Orthorhombic RuCoIr2Si8 from first principles

RuCoIr2Si8 was derived from RuCo3Si8 (Cmmm; itself made from CoSi2 by substitution) by replacing 66.7% of the Co by Ir in an ordered pattern.

Structure relaxed by PBEsol in the program VASP. Relaxed separately: the machine-learned potential MACE-MPA-0.

Computing times, on virtual CPUs of a shared server
Method | k-points | One run
PBEsol (VASP) | 5×5×8 | 3.5 min on 1 CPU
MACE-MPA-0 | n/a | under 1 s on 1 CPU
One run is the wall time to compute the 12-atom cell from scratch, at fixed geometry with those k-points, plus any analysis of its bands, orbitals and charges, which differs between methods.

The density of states is a broadened average over interpolated bands, and can be 20% or more from the value at the Fermi level itself. The properties listed below are for a state with no moment on Co.

{"space_group": "Cmmm (No. 65)", "abc_angstrom": [7.888, 11.355, 3.873], "angles": [90, 90, 90], "sites": [["Si", "4j", 0, 0.3751, 0.5], ["Si", "4j", 0, 0.1159, 0.5], ["Si", "8p", 0.2393, 0.116, 0], ["Co", "2a", 0, 0, 0], ["Ir", "4f", 0.25, 0.25, 0.5], ["Ru", "2b", 0, 0.5, 0]]}

At 0 K, MACE-MPA-0 finds no imaginary vibration in a supercell of 24 atoms.

Method | Formation energy (eV/atom) | Volume per atom (Å³) | Bulk modulus (GPa) | Density of states within 0.4 eV of E_F (states/eV per atom)
PBEsol | −0.492 | 14.45 | n/a | 0.42
MACE-MPA-0 | −0.432 | 14.86 | 169 | n/a

It has no band gap in PBEsol.